Crystal record: Sc3Fe2AlO9 (Cmmm)

Sc3Fe2AlO9 was modelled from Bi3Fe2AlO9 (C2/m; itself made from BiFeO3 by substitution) by replacing Bi by Sc.

Structure relaxed by PBEsol in the program VASP. Relaxed separately: the machine-learned potential PET-OMat-S.

Computing times, on virtual CPUs of a shared server
Method | k-points | One run
PBEsol (VASP) | 6×6×8 | 3.8 min on 16 CPUs
PET-OMat-S | n/a | under 1 s on 1 CPU
One run is the wall time to compute the 15-atom cell from scratch, at fixed geometry with those k-points, plus any analysis of its bands, orbitals and charges, which differs between methods.

A machine-learned potential finds that this structure, once disturbed, distorts and gains at least 455 meV per atom. The density of states is a broadened average over interpolated bands, and can be 20% or more from the value at the Fermi level itself. PBEsol often misses the gap of magnetic compounds like this one. Bulk Sc3Fe2AlO9 was computed with parallel spins. At its relaxed geometry under PBEsol, one antiparallel start ends about 115 meV per magnetic atom higher, and no other order was tried.

data_Sc3Fe2AlO9
_symmetry_space_group_name_H-M 'Cmmm'
_symmetry_Int_Tables_number 65
_cell_length_a 5.087
_cell_length_b 15.622
_cell_length_c 3.635
_cell_angle_alpha 90
_cell_angle_beta 90
_cell_angle_gamma 90
loop_
_atom_site_label
_atom_site_fract_x
_atom_site_fract_y
_atom_site_fract_z
O1 0 0.1432 0
O2 0.25 0.25 0.5
O3 0.2588 0.084 0.5
O4 0 0.5 0
Al1 0 0.5 0.5
Fe1 0 0.1679 0.5
Sc1 0 0.3541 0
Sc2 0 0 0

Property | Method and value
Formation energy (eV/atom) | PBEsol gives −2.313
Spin moment per atom (μB) | PBEsol gives 0.16
Volume per atom (Å³) | PBEsol gives 9.63, PET-OMat-S gives 11.07
Density of states within 0.4 eV of E_F (states/eV per atom) | PBEsol gives 0.39

It has no band gap in PBEsol, and the states at the Fermi level are mainly Fe d.

At 0 K, PET-OMat-S finds it unstable, with imaginary vibration at the zone centre (down to 267i cm⁻¹).